Relaxed structures: Cd6SSe5

One point defect at a time was put into Cd6SSe5: S-on-Se antisite (site 1 of 2); Se vacancy (site 2 of 2); O interstitial. The perfect cell has 36 atoms. Its lattice was held, and the atoms relaxed.

Cd6SSe5 (P31m), relaxed in HSE06:
{"group": "P31m", "cell": {"a": 7.478, "c": 7.035}, "sites": [["Cd", "1a", 0, 0, 0.5136], ["Cd", "2b", "1/3", "2/3", 0.4982], ["Cd", "3c", 0, 0.3235, 0.9964], ["S", "1a", 0, 0, 0.8771], ["Se", "2b", "1/3", "2/3", 0.8766], ["Se", "3c", 0, 0.3299, 0.3753]]}

A neutral S-on-Se antisite (site 1 of 2) in Cd6SSe5 (P31m), 36-atom cell, relaxed in HSE06:
36
Lattice="7.4779 0 7.0349 -3.7389 6.476 7.0349 -3.7389 -6.476 7.0349" pbc="T T T"
Se -1.236 -2.124 2.642
Se 2.457 0.008 2.642
S -1.233 2.136 2.648
Cd -0.035 0.061 3.576
S -0.006 0.01 6.145
Cd -1.206 -2.087 7.004
Cd 2.411 0.001 7.004
Cd -1.211 2.097 7.014
Se 2.506 -4.34 9.674
Se -1.247 -2.145 9.675
Se -5.012 -0.016 9.677
Se 2.481 0.007 9.675
Se -1.234 2.137 9.675
Se 2.52 4.332 9.677
Cd -3.775 -2.223 10.503
Cd -3.743 2.157 10.537
Cd 3.813 2.158 10.503
Cd 0.003 4.32 10.537
Cd 0.006 -4.316 10.552
Cd 3.735 -2.163 10.552
Cd 0.002 -0.004 10.644
Se 0.016 -4.317 13.223
Se -3.743 -2.166 13.177
Se 3.731 -2.172 13.223
S 0.001 -0.001 13.202
Se -3.74 2.16 13.2
Se 3.747 2.159 13.177
Se 0 4.319 13.2
Cd -1.216 -2.095 14.041
Cd -5.055 -0.005 14.042
Cd 2.422 0.005 14.041
Cd -1.209 2.095 14.04
Cd 2.532 4.375 14.042
Cd 2.529 -4.381 14.14
Cd -0.003 0.005 17.7
S -0.008 0.014 20.264

A neutral S-on-Se antisite (site 1 of 2) in Cd6SSe5 (P31m), 36-atom cell, relaxed in PBEsol:
36
Lattice="7.3983 0 6.9681 -3.6991 6.4071 6.9681 -3.6991 -6.4071 6.9681" pbc="T T T"
Se -1.222 -2.1 2.616
Se 2.43 0.008 2.616
S -1.22 2.112 2.622
Cd -0.036 0.062 3.545
S -0.006 0.01 6.085
Cd -1.192 -2.062 6.937
Cd 2.382 0.001 6.937
Cd -1.197 2.073 6.948
Se 2.48 -4.296 9.579
Se -1.233 -2.121 9.581
Se -4.96 -0.016 9.584
Se 2.454 0.007 9.581
Se -1.22 2.114 9.582
Se 2.494 4.287 9.584
Cd -3.736 -2.201 10.402
Cd -3.704 2.134 10.438
Cd 3.774 2.135 10.402
Cd 0.004 4.274 10.438
Cd 0.007 -4.27 10.455
Cd 3.695 -2.141 10.455
Cd 0.002 -0.004 10.547
Se -3.703 -2.143 13.049
Se 3.707 2.136 13.049
Se 0.017 -4.271 13.098
Se 3.691 -2.15 13.098
S 0.001 -0.001 13.076
Se -3.701 2.137 13.074
Se 0 4.273 13.074
Cd -1.203 -2.071 13.908
Cd -5.002 -0.006 13.909
Cd 2.395 0.006 13.908
Cd -1.196 2.071 13.905
Cd 2.506 4.329 13.909
Cd 2.503 -4.336 14.01
Cd -0.003 0.006 17.539
S -0.008 0.015 20.073

A neutral S-on-Se antisite (site 1 of 2) in Cd6SSe5 (P31m), 36-atom cell, relaxed in r2SCAN:
36
Lattice="7.4652 0 7.0257 -3.7326 6.4651 7.0257 -3.7326 -6.4651 7.0257" pbc="T T T"
Se -1.234 -2.119 2.638
Se 2.452 0.009 2.638
S -1.231 2.133 2.645
Cd -0.036 0.062 3.573
S -0.006 0.01 6.136
Cd -1.204 -2.084 6.995
Cd 2.406 0.001 6.995
Cd -1.208 2.093 7.005
Se 2.502 -4.334 9.659
Se -1.244 -2.141 9.662
Se -5.005 -0.016 9.664
Se 2.477 0.007 9.662
Se -1.232 2.133 9.662
Se 2.516 4.326 9.664
Cd 0.007 -4.309 10.541
Cd -3.768 -2.218 10.488
Cd 3.728 -2.16 10.541
Cd -3.737 2.154 10.522
Cd 3.805 2.154 10.488
Cd 0.003 4.314 10.522
Cd 0.002 -0.004 10.631
Se 0.017 -4.31 13.207
Se -3.736 -2.162 13.158
Se 3.724 -2.17 13.207
S 0.001 -0.001 13.184
Se -3.734 2.156 13.181
Se 3.741 2.155 13.158
Se 0 4.312 13.181
Cd -1.214 -2.091 14.023
Cd -5.045 -0.006 14.023
Cd 2.418 0.006 14.023
Cd -1.207 2.091 14.02
Cd 2.528 4.366 14.023
Cd 2.526 -4.375 14.124
Cd -0.003 0.006 17.681
S -0.008 0.014 20.239

A neutral Se vacancy (site 2 of 2) in Cd6SSe5 (P31m), 36-atom cell, relaxed in HSE06:
35
Lattice="7.4779 0 7.0349 -3.7389 6.476 7.0349 -3.7389 -6.476 7.0349" pbc="T T T"
Se 2.448 -0.029 2.455
Se -1.259 -2.138 2.634
Se -1.219 2.215 2.756
Cd 0.006 -0.003 3.592
S -0.068 0.089 6.174
Cd -1.134 2.47 6.761
Cd 2.344 0.006 7
Cd -1.249 -2.074 7.131
Se -1.241 2.168 9.502
Se 2.453 -4.318 9.659
Se 2.425 -0.016 9.663
Se 2.478 4.342 9.671
Se -1.49 -2.133 9.841
Se -4.994 -0.066 9.791
Cd -0.089 -4.297 10.436
Cd 3.715 2.125 10.537
Cd -3.724 2.163 10.53
Cd -0.092 4.326 10.502
Cd 3.72 -2.16 10.552
Cd -0.075 -0.018 10.562
Cd -4.013 -2.155 11.316
Se 0.059 -4.38 13.159
Se 3.728 -2.155 13.219
S 0.056 0.058 13.176
Se -3.813 2.083 13.215
Se 3.723 2.197 13.201
Se -0.065 4.326 13.162
Cd -4.95 -0.401 13.779
Cd -1.283 2.1 14.027
Cd 2.461 4.395 14.032
Cd 2.615 -4.398 14.144
Cd 2.494 0.026 14.142
Cd -0.678 -2.106 14.17
Cd -0.027 0.046 17.681
S 0.002 -0.026 20.24

A neutral Se vacancy (site 2 of 2) in Cd6SSe5 (P31m), 36-atom cell, relaxed in PBEsol:
35
Lattice="7.3983 0 6.9681 -3.6991 6.4071 6.9681 -3.6991 -6.4071 6.9681" pbc="T T T"
Se 2.417 -0.028 2.405
Se -1.244 -2.117 2.606
Se -1.198 2.199 2.744
Cd 0.013 -0.009 3.568
S -0.083 0.108 6.121
Cd -1.1 2.514 6.666
Cd 2.307 0.01 6.93
Cd -1.227 -2.044 7.072
Se -1.227 2.143 9.382
Se 2.424 -4.273 9.564
Se 2.396 -0.017 9.568
Se 2.444 4.296 9.578
Se -4.931 -0.075 9.716
Se -1.51 -2.108 9.765
Cd -0.096 -4.249 10.329
Cd -3.672 2.145 10.436
Cd 3.67 2.104 10.441
Cd -0.104 4.279 10.402
Cd 3.681 -2.139 10.455
Cd -0.08 -0.016 10.46
Cd -3.975 -2.135 11.235
Se 0.073 -4.347 13.024
S 0.065 0.068 13.044
Se -0.071 4.281 13.035
Se 3.693 -2.133 13.097
Se -3.789 2.048 13.096
Se 3.691 2.172 13.082
Cd -4.88 -0.454 13.625
Cd -1.278 2.075 13.889
Cd 2.432 4.348 13.894
Cd 2.594 -4.355 14.02
Cd -0.656 -2.086 14.031
Cd 2.467 0.021 14.02
Cd -0.031 0.042 17.519
S 0.013 -0.029 20.052

A neutral Se vacancy (site 2 of 2) in Cd6SSe5 (P31m), 36-atom cell, relaxed in r2SCAN:
35
Lattice="7.4652 0 7.0257 -3.7326 6.4651 7.0257 -3.7326 -6.4651 7.0257" pbc="T T T"
Se 2.44 -0.031 2.435
Se -1.258 -2.136 2.631
Se -1.215 2.217 2.759
Cd 0.009 -0.005 3.592
S -0.081 0.105 6.171
Cd -1.109 2.529 6.728
Cd 2.329 0.008 6.99
Cd -1.243 -2.065 7.128
Se -1.241 2.165 9.469
Se 2.446 -4.312 9.646
Se 2.417 -0.018 9.65
Se 2.465 4.335 9.652
Se -1.507 -2.129 9.841
Se -4.983 -0.074 9.787
Cd -0.096 -4.292 10.416
Cd 3.713 -2.158 10.542
Cd -0.081 -0.012 10.545
Cd 3.703 2.123 10.526
Cd -3.712 2.16 10.519
Cd -0.102 4.317 10.491
Cd -4.003 -2.154 11.32
Se 0.068 -4.383 13.137
Se -0.071 4.319 13.146
Se 3.722 -2.152 13.205
S 0.062 0.066 13.155
Se -3.82 2.07 13.202
Se 3.726 2.195 13.188
Cd -4.921 -0.45 13.744
Cd -1.29 2.095 14.006
Cd 2.454 4.386 14.012
Cd 2.62 -4.396 14.133
Cd -0.659 -2.105 14.147
Cd 2.495 0.028 14.131
Cd -0.032 0.043 17.66
S 0.014 -0.032 20.217

A neutral O interstitial in Cd6SSe5 (P31m), 36-atom cell, relaxed in HSE06:
37
Lattice="7.4779 0 7.0349 -3.7389 6.476 7.0349 -3.7389 -6.476 7.0349" pbc="T T T"
Se -1.302 -2.255 2.534
Se 2.459 0.026 2.663
Se -1.207 2.143 2.663
Cd -0.066 -0.114 3.389
O -0.402 -0.697 5.466
S 0.09 0.156 6.781
Cd -1.294 -2.241 6.977
Cd 2.597 0.073 7.088
Cd -1.236 2.286 7.088
Se 2.49 -4.342 9.678
Se -1.233 -2.136 9.661
Se -5.005 -0.015 9.678
Se 2.516 0.03 9.748
Se -1.232 2.194 9.748
Se 2.518 4.361 9.696
Cd 3.73 -2.169 10.55
Cd -3.743 2.145 10.55
Cd -0.009 -4.288 10.556
Cd -3.709 -2.152 10.556
Cd 0.006 0.01 10.602
Cd 3.774 2.192 10.557
Cd 0.011 4.364 10.557
Se 0.053 -4.24 13.21
Se -3.698 -2.074 13.21
Se 3.694 -2.143 13.201
S 0.021 0.037 13.182
Se -3.703 2.128 13.201
Se 3.771 2.171 13.205
Se -0.005 4.351 13.205
Cd 2.527 4.377 13.967
Cd 2.551 -4.364 14.071
Cd -1.176 -2.038 14.071
Cd -5.054 0.027 14.071
Cd 2.421 0.034 14.055
Cd -1.181 2.114 14.055
Cd 0.015 0.025 17.695
S 0.011 0.019 20.253

A neutral O interstitial in Cd6SSe5 (P31m), 36-atom cell, relaxed in PBEsol:
37
Lattice="7.3983 0 6.9681 -3.6991 6.4071 6.9681 -3.6991 -6.4071 6.9681" pbc="T T T"
Se -1.289 -2.232 2.487
Se 2.45 0.032 2.631
Se -1.198 2.138 2.631
Cd -0.058 -0.1 3.303
O -0.419 -0.726 5.346
S 0.049 0.085 6.706
Cd -1.29 -2.235 6.962
Cd 2.539 0.072 7.01
Cd -1.207 2.234 7.01
Se 2.469 -4.286 9.595
Se -1.221 -2.115 9.607
Se -4.946 -0.005 9.595
Se 2.479 0.027 9.647
Se -1.216 2.161 9.647
Se 2.496 4.323 9.609
Cd 3.728 2.166 10.448
Cd 0.011 4.312 10.448
Cd 0.001 -4.245 10.475
Cd -3.677 -2.121 10.475
Cd 3.702 -2.135 10.455
Cd 0.007 0.013 10.525
Cd -3.7 2.139 10.455
Se 0.047 -4.196 13.098
Se -3.657 -2.058 13.098
Se 3.659 -2.108 13.079
S 0.025 0.043 13.068
Se -3.655 2.115 13.079
Se 3.738 2.145 13.07
Se -0.011 4.31 13.07
Cd 2.501 4.332 13.81
Cd 2.526 -4.311 13.935
Cd -1.16 -2.008 13.946
Cd -4.996 0.032 13.935
Cd 2.398 0.044 13.933
Cd -1.161 2.099 13.933
Cd 0.019 0.034 17.537
S 0.015 0.026 20.065

A neutral O interstitial in Cd6SSe5 (P31m), 36-atom cell, relaxed in r2SCAN:
37
Lattice="7.4652 0 7.0257 -3.7326 6.4651 7.0257 -3.7326 -6.4651 7.0257" pbc="T T T"
Se -1.303 -2.256 2.52
Se 2.46 0.031 2.667
Se -1.203 2.146 2.667
Cd -0.066 -0.114 3.363
O -0.419 -0.726 5.427
S 0.076 0.132 6.753
Cd -1.293 -2.239 6.989
Cd 2.583 0.069 7.064
Cd -1.232 2.272 7.064
Se 2.488 -4.33 9.67
Se -1.232 -2.133 9.663
Se -4.994 -0.01 9.67
Se 2.509 0.028 9.725
Se -1.23 2.187 9.725
Se 2.518 4.361 9.686
Cd 3.728 -2.159 10.542
Cd -3.734 2.149 10.542
Cd 3.763 2.187 10.535
Cd 0.013 4.352 10.535
Cd -0.002 -4.279 10.554
Cd -3.704 -2.141 10.554
Cd 0.007 0.013 10.59
Se 0.054 -4.231 13.202
Se -3.691 -2.068 13.202
Se 3.69 -2.134 13.189
S 0.023 0.04 13.164
Se -3.693 2.128 13.189
Se 3.764 2.163 13.179
Se -0.009 4.341 13.179
Cd 2.522 4.369 13.937
Cd 2.416 0.037 14.043
Cd -1.175 2.111 14.043
Cd 2.549 -4.352 14.062
Cd -1.171 -2.029 14.056
Cd -5.044 0.032 14.062
Cd 0.019 0.032 17.681
S 0.013 0.023 20.234
